LaBiLu2O6 (P-3m1)

This crystal was modelled from LaYAl2O6 (P-3m1; itself made from YAlO3 by substitution) by replacing Y by Bi, then replacing Al by Lu.

Structure relaxed by PBE in the program VASP. Also run on that structure: the hybrid PBEsol0 (our DFT code). Relaxed separately: the machine-learned potential SevenNet-0.

Computing times, on virtual CPUs of a shared Intel Xeon (Granite Rapids) server
Method | k-points | One run
PBE (VASP) | 8×8×2 | not given
r2SCAN (our DFT code) | 8×8×2 | 37 s on 1 CPU
PBEsol0 (our DFT code) | 5×5×1 | 3.1 min on 1 CPU
SevenNet-0 | n/a | under 1 s on 1 CPU
One run is the wall time to compute the 10-atom cell from scratch, at fixed geometry with those k-points, plus any analysis of its bands, orbitals and charges, which differs between methods.

A machine-learned potential finds that this structure, once disturbed, distorts and gains at least 7 meV per atom. The PBEsol0 k-mesh misses a band edge, which was reached by a step of 0.23 eV along the PBE bands. Spin-orbit coupling is left out of the properties listed below, though the crystal holds Bi. PBE (VASP): With the Lu_3 pseudopotential, Lu's bonds to O and F come out up to about 1% shorter than in all-electron runs with the same functional, and volumes up to 4% smaller.

Property | Method and value
Band gap (eV) | PBE gives 1.30, PBEsol0 gives 2.85
Formation energy (eV/atom) | PBE gives −2.962, SevenNet-0 gives −3.002
Volume per atom (Å³) | PBE gives 16.11, SevenNet-0 gives 16.10
Bulk modulus (GPa) | SevenNet-0 gives 136
Harmonic-mean electron mass (m_e) | PBE gives 0.521

In PBE the gap is indirect; the valence edge is mainly O p; the conduction edge is mainly Bi p.

At 0 K, PBE in our DFT code finds it unstable, with imaginary vibration at the zone centre (down to 51i cm⁻¹).

data_LaBiLu2O6
_symmetry_space_group_name_H-M 'P-3m1'
_symmetry_Int_Tables_number 164
_cell_length_a 3.77
_cell_length_b 3.77
_cell_length_c 13.086
_cell_angle_alpha 90
_cell_angle_beta 90
_cell_angle_gamma 120
loop_
_atom_site_label
_atom_site_fract_x
_atom_site_fract_y
_atom_site_fract_z
O1 0.3333 0.6667 0.0847
O2 0.3333 0.6667 0.4172
O3 0 0 0.2546
Lu1 0.3333 0.6667 0.2524
Bi1 0 0 0
La1 0 0 0.5